Crystal record: La4Se3 (R-3m)

La4Se3 was built from Bi4Se3 (R-3m) by replacing Bi by La.

Method
PBEsol: plane-wave DFT (VASP), gave the structure
PET-OMat-S: machine-learned potential, relaxed for itself

Computing times, on virtual CPUs of a shared server
Method | k-points | Work | Runs | Total CPU time
PBEsol (VASP) | 7×7×7 to 9×9×9 | 3 cells of 7 atoms, relaxed | 20 | 51 min
PET-OMat-S | n/a | 2 cells of 7 atoms, relaxed, some with phonons and elastic constants | 46 | 0.3 min
This crystal was computed as one of a series. A total includes any relaxation, mostly from another method's geometry, and further runs for band edges, spin states, other properties or references, whose cells and meshes can differ.

The density of states is a broadened average over interpolated bands, and can be 20% or more from the value at the Fermi level itself.

Structure
The crystal is trigonal (R-3m). Its primitive cell in POSCAR format:
La4Se3
1.0
-4.1867 0 0
2.0933 -3.6258 0
2.0933 1.2086 13.8219
Se La
3 4
Direct
0 0 0
0.8384 0.4192 0.2576
0.1616 0.5808 0.7424
0.5792 0.2896 0.8688
0.4208 0.7104 0.1312
0.2551 0.1276 0.3827
0.7449 0.8724 0.6173

Properties
Property | Method and value
Formation energy (eV/atom) | PBEsol gives −1.640, PET-OMat-S gives −1.640
Volume per atom (Å³) | PBEsol gives 29.97, PET-OMat-S gives 31.16
Bulk modulus (GPa) | PET-OMat-S gives 49
Density of states at E_F (states/eV per atom) | PBEsol gives 0.95

It has no band gap in PBEsol, and the states at the Fermi level are mainly La d and La f.

Stability
At 0 K, PET-OMat-S finds no imaginary vibration in a supercell of 28 atoms.